Relaxed structures: RbEuS2

In RbEuS2, one S atom in 14 was replaced by P or As. All runs used one cell of 28 atoms, in which the atoms and the lattice relaxed.

RbEuS2 (R-3m), spin-polarized, relaxed in HISS:
{"group": "R-3m", "cell": {"a": 4.146, "c": 22.755}, "sites": [["Eu", "3b", 0, 0, 0.5], ["Rb", "3a", 0, 0, 0], ["S", "6c", 0, 0, 0.2309]]}

P substituting for S in RbEuS2 (R-3m), 1 in 14, spin-polarized, relaxed in PBEsol:
{"group": "R3", "cell": {"a": 10.956, "c": 22.562}, "sites": [["Eu", "3a", 0, 0, 0.5007], ["Eu", "9b", 0.0492, 0.8033, 0.1645], ["Eu", "9b", 0.1413, 0.4294, 0.5009], ["P", "3a", 0, 0, 0.2274], ["Rb", "3a", 0, 0, 0.0002], ["Rb", "9b", 0.0476, 0.8106, 0.6667], ["Rb", "9b", 0.1401, 0.4245, 0.0008], ["S", "3a", 0, 0, 0.7694], ["S", "9b", 0.0462, 0.8077, 0.8987], ["S", "9b", 0.0503, 0.812, 0.4345], ["S", "9b", 0.1433, 0.4279, 0.2319], ["S", "9b", 0.1449, 0.4306, 0.7695]]}

P substituting for S in RbEuS2 (R-3m), 1 in 14, spin-polarized, relaxed in r2SCAN:
{"group": "R3", "cell": {"a": 11.182, "c": 22.745}, "sites": [["Eu", "3a", 0, 0, 0.4996], ["Eu", "9b", 0.0451, 0.2368, 0.1657], ["Eu", "9b", 0.1336, 0.7164, 0.5029], ["P", "3a", 0, 0, 0.7722], ["Rb", "3a", 0, 0, 0.9996], ["Rb", "9b", 0.0493, 0.2447, 0.6654], ["Rb", "9b", 0.1446, 0.7145, 0.0001], ["S", "3a", 0, 0, 0.2303], ["S", "9b", 0.0475, 0.2355, 0.8961], ["S", "9b", 0.0493, 0.2393, 0.4353], ["S", "9b", 0.1412, 0.7136, 0.7681], ["S", "9b", 0.1461, 0.7174, 0.2326]]}

P substituting for S in RbEuS2 (R-3m), 1 in 14, spin-polarized, relaxed in HISS:
{"group": "R3", "cell": {"a": 10.98, "c": 22.872}, "sites": [["Eu", "3a", 0, 0, 0.4999], ["Eu", "9b", 0.0465, 0.2374, 0.1665], ["Eu", "9b", 0.1408, 0.715, 0.5015], ["P", "3a", 0, 0, 0.7657], ["Rb", "3a", 0, 0, 0.0002], ["Rb", "9b", 0.0485, 0.2427, 0.6653], ["Rb", "9b", 0.1417, 0.7125, 0.0005], ["S", "3a", 0, 0, 0.2308], ["S", "9b", 0.0473, 0.2379, 0.4362], ["S", "9b", 0.0485, 0.2386, 0.8975], ["S", "9b", 0.1426, 0.7138, 0.7694], ["S", "9b", 0.1438, 0.7153, 0.2309]]}

P substituting for S in RbEuS2 (R-3m), 1 in 14, spin-polarized, relaxed in HSE06:
{"group": "R3", "cell": {"a": 11.078, "c": 22.848}, "sites": [["Eu", "3a", 0, 0, 0.4994], ["Eu", "9b", 0.0457, 0.2369, 0.1661], ["Eu", "9b", 0.1383, 0.7156, 0.5025], ["P", "3a", 0, 0, 0.7678], ["Rb", "3a", 0, 0, 0.9997], ["Rb", "9b", 0.0489, 0.2431, 0.6653], ["Rb", "9b", 0.1422, 0.7124, 0.0004], ["S", "3a", 0, 0, 0.2299], ["S", "9b", 0.0467, 0.2373, 0.4362], ["S", "9b", 0.0486, 0.2393, 0.8971], ["S", "9b", 0.1428, 0.7134, 0.7693], ["S", "9b", 0.1461, 0.7171, 0.2309]]}

As substituting for S in RbEuS2 (R-3m), 1 in 14, spin-polarized, relaxed in PBEsol:
{"group": "R3", "cell": {"a": 10.982, "c": 22.595}, "sites": [["As", "3a", 0, 0, 0.2304], ["Eu", "3a", 0, 0, 0.5003], ["Eu", "9b", 0.05, 0.8001, 0.1637], ["Eu", "9b", 0.1407, 0.4299, 0.5008], ["Rb", "3a", 0, 0, 0.0002], ["Rb", "9b", 0.047, 0.8105, 0.6665], ["Rb", "9b", 0.137, 0.4199, 0.0017], ["S", "3a", 0, 0, 0.7693], ["S", "9b", 0.0451, 0.8072, 0.8985], ["S", "9b", 0.0523, 0.8138, 0.434], ["S", "9b", 0.1435, 0.4282, 0.2315], ["S", "9b", 0.1465, 0.4317, 0.77]]}

As substituting for S in RbEuS2 (R-3m), 1 in 14, spin-polarized, relaxed in r2SCAN:
{"group": "R3", "cell": {"a": 11.206, "c": 22.78}, "sites": [["As", "3a", 0, 0, 0.2308], ["Eu", "3a", 0, 0, 0.4999], ["Eu", "9b", 0.0505, 0.7973, 0.163], ["Eu", "9b", 0.1411, 0.4304, 0.5009], ["Rb", "3a", 0, 0, 0.0004], ["Rb", "9b", 0.0473, 0.8113, 0.6663], ["Rb", "9b", 0.1348, 0.4174, 0.0021], ["S", "3a", 0, 0, 0.7697], ["S", "9b", 0.046, 0.8074, 0.8984], ["S", "9b", 0.0526, 0.8145, 0.4334], ["S", "9b", 0.1436, 0.4275, 0.2311], ["S", "9b", 0.1468, 0.4322, 0.7711]]}

As substituting for S in RbEuS2 (R-3m), 1 in 14, spin-polarized, relaxed in HISS:
{"group": "R3", "cell": {"a": 11.0, "c": 22.932}, "sites": [["As", "3a", 0, 0, 0.2376], ["Eu", "3a", 0, 0, 0.4998], ["Eu", "9b", 0.049, 0.8054, 0.1644], ["Eu", "9b", 0.1422, 0.4298, 0.5001], ["Rb", "3a", 0, 0, 0.9997], ["Rb", "9b", 0.0447, 0.8078, 0.6658], ["Rb", "9b", 0.1356, 0.4193, 0.0024], ["S", "3a", 0, 0, 0.7691], ["S", "9b", 0.0463, 0.8091, 0.897], ["S", "9b", 0.05, 0.8116, 0.4355], ["S", "9b", 0.1428, 0.4294, 0.23], ["S", "9b", 0.1442, 0.4284, 0.7694]]}

As substituting for S in RbEuS2 (R-3m), 1 in 14, spin-polarized, relaxed in HSE06:
{"group": "R3", "cell": {"a": 11.108, "c": 22.907}, "sites": [["As", "3a", 0, 0, 0.7645], ["Eu", "3a", 0, 0, 0.4997], ["Eu", "9b", 0.0445, 0.2364, 0.166], ["Eu", "9b", 0.1352, 0.7165, 0.5036], ["Rb", "3a", 0, 0, 0.9997], ["Rb", "9b", 0.0504, 0.2481, 0.6642], ["Rb", "9b", 0.1418, 0.7113, 0.0007], ["S", "3a", 0, 0, 0.2298], ["S", "9b", 0.0462, 0.2368, 0.4365], ["S", "9b", 0.0493, 0.2389, 0.8968], ["S", "9b", 0.1425, 0.7125, 0.7695], ["S", "9b", 0.1483, 0.7193, 0.2314]]}
